Relaxed structures: Ca2RuIrSn4

In Ca2RuIrSn4, one Ir atom in 4 was replaced by Fe, Cu or Ag. All runs used one cell of 32 atoms, in which the atoms and the lattice relaxed.

Ca2RuIrSn4 (Amm2), relaxed in r2SCAN:
{"group": "Amm2", "cell": {"a": 7.607, "b": 4.306, "c": 10.894}, "sites": [["Ca", "2a", 0, 0, 0.9981], ["Ca", "2b", 0.5, 0, 0.8666], ["Ir", "2b", 0.5, 0, 0.1459], ["Ru", "2a", 0, 0, 0.7206], ["Sn", "4c", 0.2018, 0, 0.287], ["Sn", "4c", 0.2963, 0, 0.5804]]}

Ca2RuIrSn4 (Amm2), relaxed in PBEsol:
{"group": "Amm2", "cell": {"a": 7.565, "b": 4.28, "c": 10.772}, "sites": [["Ca", "2a", 0, 0, 0.9992], ["Ca", "2b", 0.5, 0, 0.8656], ["Ir", "2b", 0.5, 0, 0.1458], ["Ru", "2a", 0, 0, 0.7208], ["Sn", "4c", 0.2021, 0, 0.2885], ["Sn", "4c", 0.2957, 0, 0.5789]]}

Ca2RuIrSn4 (Amm2), relaxed in HSE06:
{"group": "Amm2", "cell": {"a": 7.639, "b": 4.28, "c": 10.835}, "sites": [["Ca", "2a", 0, 0, 0.9975], ["Ca", "2b", 0.5, 0, 0.8673], ["Ir", "2b", 0.5, 0, 0.1464], ["Ru", "2a", 0, 0, 0.7203], ["Sn", "4c", 0.2017, 0, 0.286], ["Sn", "4c", 0.2959, 0, 0.5813]]}

Ca2RuIrSn4 (Amm2), relaxed in HSE03:
{"group": "Amm2", "cell": {"a": 7.641, "b": 4.288, "c": 10.85}, "sites": [["Ca", "2a", 0, 0, 0.9975], ["Ca", "2b", 0.5, 0, 0.8673], ["Ir", "2b", 0.5, 0, 0.1464], ["Ru", "2a", 0, 0, 0.7203], ["Sn", "4c", 0.2016, 0, 0.2861], ["Sn", "4c", 0.296, 0, 0.5812]]}

Fe substituting for Ir in Ca2RuIrSn4 (Amm2), 1 in 4, spin-polarized, relaxed in r2SCAN:
{"group": "Cmm2", "cell": {"a": 8.606, "b": 15.141, "c": 10.967}, "sites": [["Ca", "2a", 0, 0, 0.1327], ["Ca", "2b", 0, 0.5, 0.1363], ["Ca", "4c", 0.25, 0.25, 0.5018], ["Ca", "4d", 0.2493, 0, 0.6304], ["Ca", "4e", 0, 0.2504, 0.0021], ["Fe", "2b", 0, 0.5, 0.8594], ["Ir", "2a", 0, 0, 0.8522], ["Ir", "4d", 0.2497, 0, 0.354], ["Ru", "4c", 0.25, 0.25, 0.7792], ["Ru", "4e", 0, 0.2502, 0.279], ["Sn", "4e", 0, 0.1022, 0.4195], ["Sn", "4e", 0, 0.1492, 0.7123], ["Sn", "4e", 0, 0.351, 0.7103], ["Sn", "4e", 0, 0.3978, 0.4193], ["Sn", "8f", 0.2491, 0.3988, 0.9213], ["Sn", "8f", 0.2495, 0.1489, 0.2134]]}

Fe substituting for Ir in Ca2RuIrSn4 (Amm2), 1 in 4, spin-polarized, relaxed in PBEsol:
{"group": "Cmm2", "cell": {"a": 8.538, "b": 15.056, "c": 10.802}, "sites": [["Ca", "2a", 0, 0, 0.1339], ["Ca", "2b", 0, 0.5, 0.1333], ["Ca", "4c", 0.25, 0.25, 0.5017], ["Ca", "4d", 0.2489, 0, 0.6331], ["Ca", "4e", 0, 0.2476, 0.0005], ["Fe", "2b", 0, 0.5, 0.8558], ["Ir", "2a", 0, 0, 0.854], ["Ir", "4d", 0.2498, 0.5, 0.3539], ["Ru", "4c", 0.25, 0.25, 0.7798], ["Ru", "4e", 0, 0.2499, 0.2786], ["Sn", "4e", 0, 0.1024, 0.4211], ["Sn", "4e", 0, 0.1497, 0.712], ["Sn", "4e", 0, 0.3542, 0.7135], ["Sn", "4e", 0, 0.3975, 0.421], ["Sn", "8f", 0.2442, 0.3996, 0.9207], ["Sn", "8f", 0.2498, 0.3512, 0.2113]]}

Fe substituting for Ir in Ca2RuIrSn4 (Amm2), 1 in 4, spin-polarized, relaxed in HSE06:
{"group": "Cmm2", "cell": {"a": 8.565, "b": 15.259, "c": 10.916}, "sites": [["Ca", "2a", 0, 0, 0.1326], ["Ca", "2b", 0, 0.5, 0.1365], ["Ca", "4c", 0.25, 0.25, 0.5012], ["Ca", "4d", 0.2488, 0.5, 0.6294], ["Ca", "4e", 0, 0.2525, 0.0031], ["Fe", "2b", 0, 0.5, 0.863], ["Ir", "2a", 0, 0, 0.8513], ["Ir", "4d", 0.2498, 0, 0.3534], ["Ru", "4c", 0.25, 0.25, 0.7787], ["Ru", "4e", 0, 0.2502, 0.2795], ["Sn", "4e", 0, 0.102, 0.4186], ["Sn", "4e", 0, 0.1491, 0.7123], ["Sn", "4e", 0, 0.3482, 0.7096], ["Sn", "4e", 0, 0.3978, 0.4179], ["Sn", "8f", 0.2474, 0.1026, 0.9212], ["Sn", "8f", 0.2494, 0.149, 0.2149]]}

Fe substituting for Ir in Ca2RuIrSn4 (Amm2), 1 in 4, spin-polarized, relaxed in HSE03:
{"group": "Cmm2", "cell": {"a": 8.573, "b": 15.28, "c": 10.929}, "sites": [["Ca", "2a", 0, 0, 0.1325], ["Ca", "2b", 0, 0.5, 0.1366], ["Ca", "4c", 0.25, 0.25, 0.5012], ["Ca", "4d", 0.2489, 0.5, 0.6293], ["Ca", "4e", 0, 0.2525, 0.0032], ["Fe", "2b", 0, 0.5, 0.8628], ["Ir", "2a", 0, 0, 0.8513], ["Ir", "4d", 0.2498, 0, 0.3533], ["Ru", "4c", 0.25, 0.25, 0.7788], ["Ru", "4e", 0, 0.2502, 0.2796], ["Sn", "4e", 0, 0.102, 0.4186], ["Sn", "4e", 0, 0.1492, 0.7124], ["Sn", "4e", 0, 0.3483, 0.7096], ["Sn", "4e", 0, 0.3978, 0.4179], ["Sn", "8f", 0.2474, 0.1026, 0.9212], ["Sn", "8f", 0.2493, 0.149, 0.2149]]}

Cu substituting for Ir in Ca2RuIrSn4 (Amm2), 1 in 4, relaxed in r2SCAN:
{"group": "Cmm2", "cell": {"a": 8.643, "b": 15.092, "c": 10.944}, "sites": [["Ca", "2a", 0, 0, 0.134], ["Ca", "2b", 0, 0.5, 0.1341], ["Ca", "4c", 0.25, 0.25, 0.5014], ["Ca", "4d", 0.2483, 0.5, 0.6322], ["Ca", "4e", 0, 0.2514, 0.0017], ["Cu", "2b", 0, 0.5, 0.8573], ["Ir", "2a", 0, 0, 0.8531], ["Ir", "4d", 0.2496, 0.5, 0.3544], ["Ru", "4c", 0.25, 0.25, 0.7784], ["Ru", "4e", 0, 0.2494, 0.2781], ["Sn", "4e", 0, 0.1017, 0.4206], ["Sn", "4e", 0, 0.1491, 0.7113], ["Sn", "4e", 0, 0.3502, 0.7126], ["Sn", "4e", 0, 0.3978, 0.4186], ["Sn", "8f", 0.2485, 0.1014, 0.9215], ["Sn", "8f", 0.2497, 0.3512, 0.213]]}

Cu substituting for Ir in Ca2RuIrSn4 (Amm2), 1 in 4, relaxed in PBEsol:
{"group": "Cmm2", "cell": {"a": 8.588, "b": 15.013, "c": 10.815}, "sites": [["Ca", "2a", 0, 0, 0.1349], ["Ca", "2b", 0, 0.5, 0.135], ["Ca", "4c", 0.25, 0.25, 0.5003], ["Ca", "4d", 0.2481, 0.5, 0.6333], ["Ca", "4e", 0, 0.2512, 0.0008], ["Cu", "2b", 0, 0.5, 0.8572], ["Ir", "2a", 0, 0, 0.8533], ["Ir", "4d", 0.2496, 0.5, 0.3546], ["Ru", "4c", 0.25, 0.25, 0.7783], ["Ru", "4e", 0, 0.2494, 0.278], ["Sn", "4e", 0, 0.102, 0.422], ["Sn", "4e", 0, 0.1489, 0.7101], ["Sn", "4e", 0, 0.3505, 0.7112], ["Sn", "4e", 0, 0.3974, 0.4202], ["Sn", "8f", 0.249, 0.1016, 0.9227], ["Sn", "8f", 0.2496, 0.3514, 0.2116]]}

Cu substituting for Ir in Ca2RuIrSn4 (Amm2), 1 in 4, relaxed in HSE06:
{"group": "Cmm2", "cell": {"a": 8.616, "b": 15.131, "c": 10.886}, "sites": [["Ca", "2a", 0, 0, 0.1337], ["Ca", "2b", 0, 0.5, 0.1338], ["Ca", "4c", 0.25, 0.25, 0.5016], ["Ca", "4d", 0.2485, 0.5, 0.6314], ["Ca", "4e", 0, 0.2524, 0.0022], ["Cu", "2b", 0, 0.5, 0.8567], ["Ir", "2a", 0, 0, 0.8524], ["Ir", "4d", 0.2496, 0.5, 0.3541], ["Ru", "4c", 0.25, 0.25, 0.7787], ["Ru", "4e", 0, 0.2494, 0.2785], ["Sn", "4e", 0, 0.1018, 0.4199], ["Sn", "4e", 0, 0.1493, 0.7118], ["Sn", "4e", 0, 0.3493, 0.713], ["Sn", "4e", 0, 0.3978, 0.4179], ["Sn", "8f", 0.2465, 0.1018, 0.9212], ["Sn", "8f", 0.2497, 0.3511, 0.2139]]}

Cu substituting for Ir in Ca2RuIrSn4 (Amm2), 1 in 4, relaxed in HSE03:
{"group": "Cmm2", "cell": {"a": 8.622, "b": 15.158, "c": 10.9}, "sites": [["Ca", "2a", 0, 0, 0.1336], ["Ca", "2b", 0, 0.5, 0.1339], ["Ca", "4c", 0.25, 0.25, 0.5016], ["Ca", "4d", 0.2485, 0.5, 0.6313], ["Ca", "4e", 0, 0.2525, 0.0024], ["Cu", "2b", 0, 0.5, 0.8567], ["Ir", "2a", 0, 0, 0.8523], ["Ir", "4d", 0.2496, 0.5, 0.3541], ["Ru", "4c", 0.25, 0.25, 0.7788], ["Ru", "4e", 0, 0.2495, 0.2785], ["Sn", "4e", 0, 0.1018, 0.4199], ["Sn", "4e", 0, 0.1493, 0.7119], ["Sn", "4e", 0, 0.3493, 0.7129], ["Sn", "4e", 0, 0.3978, 0.4179], ["Sn", "8f", 0.2465, 0.1018, 0.9211], ["Sn", "8f", 0.2497, 0.3511, 0.214]]}

Ag substituting for Ir in Ca2RuIrSn4 (Amm2), 1 in 4, relaxed in r2SCAN:
{"group": "Cmm2", "cell": {"a": 8.695, "b": 15.156, "c": 10.945}, "sites": [["Ag", "2b", 0, 0.5, 0.8606], ["Ca", "2a", 0, 0, 0.1351], ["Ca", "2b", 0, 0.5, 0.1402], ["Ca", "4c", 0.25, 0.25, 0.4996], ["Ca", "4d", 0.2494, 0.5, 0.6317], ["Ca", "4e", 0, 0.2567, 0.0021], ["Ir", "2a", 0, 0, 0.8526], ["Ir", "4d", 0.2496, 0.5, 0.3545], ["Ru", "4c", 0.25, 0.25, 0.7772], ["Ru", "4e", 0, 0.25, 0.2781], ["Sn", "4e", 0, 0.1017, 0.4199], ["Sn", "4e", 0, 0.1487, 0.7102], ["Sn", "4e", 0, 0.3466, 0.708], ["Sn", "4e", 0, 0.398, 0.4189], ["Sn", "8f", 0.2385, 0.1044, 0.923], ["Sn", "8f", 0.2494, 0.1491, 0.2136]]}

Ag substituting for Ir in Ca2RuIrSn4 (Amm2), 1 in 4, relaxed in PBEsol:
{"group": "Cmm2", "cell": {"a": 8.634, "b": 15.083, "c": 10.817}, "sites": [["Ag", "2b", 0, 0.5, 0.8608], ["Ca", "2a", 0, 0, 0.1358], ["Ca", "2b", 0, 0.5, 0.1411], ["Ca", "4c", 0.25, 0.25, 0.4986], ["Ca", "4d", 0.2493, 0.5, 0.6326], ["Ca", "4e", 0, 0.2564, 0.0011], ["Ir", "2a", 0, 0, 0.8524], ["Ir", "4d", 0.2498, 0.5, 0.3547], ["Ru", "4c", 0.25, 0.25, 0.7771], ["Ru", "4e", 0, 0.25, 0.278], ["Sn", "4e", 0, 0.102, 0.4212], ["Sn", "4e", 0, 0.1486, 0.7088], ["Sn", "4e", 0, 0.3473, 0.7073], ["Sn", "4e", 0, 0.3977, 0.4204], ["Sn", "8f", 0.2393, 0.1045, 0.9241], ["Sn", "8f", 0.2494, 0.149, 0.2122]]}

Ag substituting for Ir in Ca2RuIrSn4 (Amm2), 1 in 4, relaxed in HSE06:
{"group": "Cmm2", "cell": {"a": 8.656, "b": 15.213, "c": 10.886}, "sites": [["Ag", "2b", 0, 0.5, 0.8598], ["Ca", "2a", 0, 0, 0.1345], ["Ca", "2b", 0, 0.5, 0.1397], ["Ca", "4c", 0.25, 0.25, 0.4999], ["Ca", "4d", 0.2498, 0.5, 0.6308], ["Ca", "4e", 0, 0.2573, 0.0027], ["Ir", "2a", 0, 0, 0.8519], ["Ir", "4d", 0.2496, 0.5, 0.354], ["Ru", "4c", 0.25, 0.25, 0.7776], ["Ru", "4e", 0, 0.25, 0.2786], ["Sn", "4e", 0, 0.1018, 0.4193], ["Sn", "4e", 0, 0.149, 0.7106], ["Sn", "4e", 0, 0.3461, 0.709], ["Sn", "4e", 0, 0.398, 0.4182], ["Sn", "8f", 0.2373, 0.1048, 0.9223], ["Sn", "8f", 0.2494, 0.1492, 0.2147]]}

Ag substituting for Ir in Ca2RuIrSn4 (Amm2), 1 in 4, relaxed in HSE03:
{"group": "Cmm2", "cell": {"a": 8.661, "b": 15.24, "c": 10.901}, "sites": [["Ag", "2b", 0, 0.5, 0.8598], ["Ca", "2a", 0, 0, 0.1343], ["Ca", "2b", 0, 0.5, 0.1397], ["Ca", "4c", 0.25, 0.25, 0.5], ["Ca", "4d", 0.2498, 0.5, 0.6307], ["Ca", "4e", 0, 0.2574, 0.0029], ["Ir", "2a", 0, 0, 0.8517], ["Ir", "4d", 0.2496, 0.5, 0.354], ["Ru", "4c", 0.25, 0.25, 0.7777], ["Ru", "4e", 0, 0.2501, 0.2787], ["Sn", "4e", 0, 0.1017, 0.4192], ["Sn", "4e", 0, 0.149, 0.7106], ["Sn", "4e", 0, 0.3461, 0.7089], ["Sn", "4e", 0, 0.398, 0.4183], ["Sn", "8f", 0.2373, 0.1048, 0.9223], ["Sn", "8f", 0.2493, 0.1493, 0.2147]]}
